Relaxed structures: La5PSe4

One point defect at a time was put into La5PSe4: Se vacancy (site 1 of 2); Se interstitial. The perfect cell has 30 atoms. Its lattice was held, and the atoms relaxed.

A neutral Se vacancy (site 1 of 2) in La5PSe4 (I4/mmm), 30-atom cell, relaxed in r2SCAN:
29
Lattice="4.3095 4.3095 0 4.3095 -8.6191 0 -2.1548 -2.1548 -15.2547" pbc="T T T"
La 2.155 -6.464 -15.242
P -0.004 -4.305 -15.242
P 4.314 -4.314 -15.242
La 2.155 -2.155 -15.242
P 0 0 -15.243
La 2.155 2.155 -15.216
La 0.011 -4.321 -12.304
La 4.298 -4.298 -12.304
La 0 0 -12.318
Se 2.152 -6.462 -12.191
Se 2.157 -2.157 -12.191
Se 4.308 -4.308 -9.204
Se 0 0 -9.211
Se 4.311 -0.002 -9.204
La 2.155 2.155 -9.151
La 2.158 -6.468 -9.143
La 2.151 -2.151 -9.143
La 4.314 -4.314 -6.159
La 0 0 -6.153
La 4.305 0.005 -6.159
Se 2.153 -6.462 -6.055
Se 2.157 -2.157 -6.055
Se 2.155 2.155 -6.079
Se 4.309 -4.309 -3.073
Se 4.31 0 -3.073
Se 0 0 -3.045
La 2.153 -2.153 -2.914
La 6.466 -2.157 -2.914
La 2.155 2.155 -2.926

A neutral Se vacancy (site 1 of 2) in La5PSe4 (I4/mmm), 30-atom cell, relaxed in PBEsol:
29
Lattice="4.2485 4.2485 0 4.2485 -8.4971 0 -2.1243 -2.1243 -15.0315" pbc="T T T"
La 2.123 -6.371 -15.022
P 4.255 -4.255 -15.019
P -0.006 -4.242 -15.019
La 2.126 -2.126 -15.022
P 0 0 -15.021
La 2.124 2.124 -14.991
La 0.015 -4.263 -12.113
La 4.234 -4.234 -12.113
La 0 0 -12.134
Se 2.122 -6.371 -12.018
Se 2.126 -2.126 -12.018
Se 4.248 -4.248 -9.063
Se 0 0 -9.072
Se 4.249 0 -9.063
La 2.127 -6.376 -9.015
La 2.121 -2.121 -9.015
La 2.124 2.124 -9.012
La 4.252 -4.252 -6.056
La 4.245 0.003 -6.056
Se 2.123 -6.372 -5.973
Se 2.125 -2.125 -5.973
La 0 0 -6.049
Se 2.124 2.124 -6.001
Se 4.248 -4.248 -3.023
Se 0 0 -2.989
Se 4.249 0 -3.023
La 2.123 -2.123 -2.891
La 6.374 -2.126 -2.891
La 2.124 2.124 -2.903

A neutral Se interstitial in La5PSe4 (I4/mmm), 30-atom cell, relaxed in r2SCAN:
31
Lattice="4.3095 4.3095 0 4.3095 -8.6191 0 -2.1548 -2.1548 -15.2547" pbc="T T T"
La 2.091 -10.566 -15.199
P 4.308 -8.471 -15.208
La 2.328 -6.324 -15.168
P 4.337 -4.181 -15.145
La 2.026 -1.935 -15.092
Se -0.049 -4.004 -15.037
La 4.3 -8.428 -12.23
La 4.323 -4.151 -12.235
Se 2.141 -6.281 -12.146
Se 6.473 -6.291 -12.135
La -0.018 -4.136 -12.091
Se 2.148 -1.985 -12.084
Se 4.312 -8.535 -9.158
Se 4.312 -4.222 -9.194
La 2.159 -6.377 -9.115
La 6.462 -6.374 -9.086
La 2.153 -2.073 -9.051
Se 4.306 0.087 -9.112
La 4.326 -4.287 -6.188
Se 2.176 -6.444 -6.101
La 0.019 0.02 -6.125
La 4.29 -0.011 -6.132
Se 6.48 -6.443 -6.032
Se 2.137 -2.177 -5.99
Se 4.488 -4.304 -3.222
Se 4.07 -0.085 -3.168
La 6.54 -2.209 -3.087
Se 0.065 -0.043 -3.026
La 2.115 -2.323 -2.896
La 2.167 2.165 -2.907
P 2.138 -4.59 -1.224

A neutral Se interstitial in La5PSe4 (I4/mmm), 30-atom cell, relaxed in PBEsol:
31
Lattice="4.2485 4.2485 0 4.2485 -8.4971 0 -2.1243 -2.1243 -15.0315" pbc="T T T"
La 2.075 -10.424 -14.983
P 4.24 -8.339 -14.982
La 2.299 -6.206 -14.956
P 4.292 -4.093 -14.939
La 1.977 -1.909 -14.869
Se -0.052 -3.979 -14.83
La 4.237 -8.307 -12.038
Se 2.118 -6.179 -11.98
Se 6.375 -6.194 -11.968
La 4.263 -4.072 -12.037
La -0.024 -4.078 -11.918
Se 2.109 -1.955 -11.907
Se 4.25 -8.414 -9.014
La 2.128 -6.287 -8.996
La 6.371 -6.285 -8.961
Se 4.252 -4.162 -9.047
Se 4.244 0.085 -8.968
La 2.122 -2.044 -8.922
La 4.26 -4.241 -6.075
Se 2.139 -6.368 -6.028
La 0.02 0.009 -6.021
La 4.237 -0.013 -6.02
Se 2.115 -2.147 -5.906
Se 2.14 2.136 -5.945
Se 4.408 -4.259 -3.142
La 6.443 -2.196 -3.066
Se 4.036 -0.089 -3.092
Se 0.064 -0.047 -2.977
La 2.089 -2.273 -2.871
La 2.139 2.126 -2.875
P 2.099 -4.505 -1.234
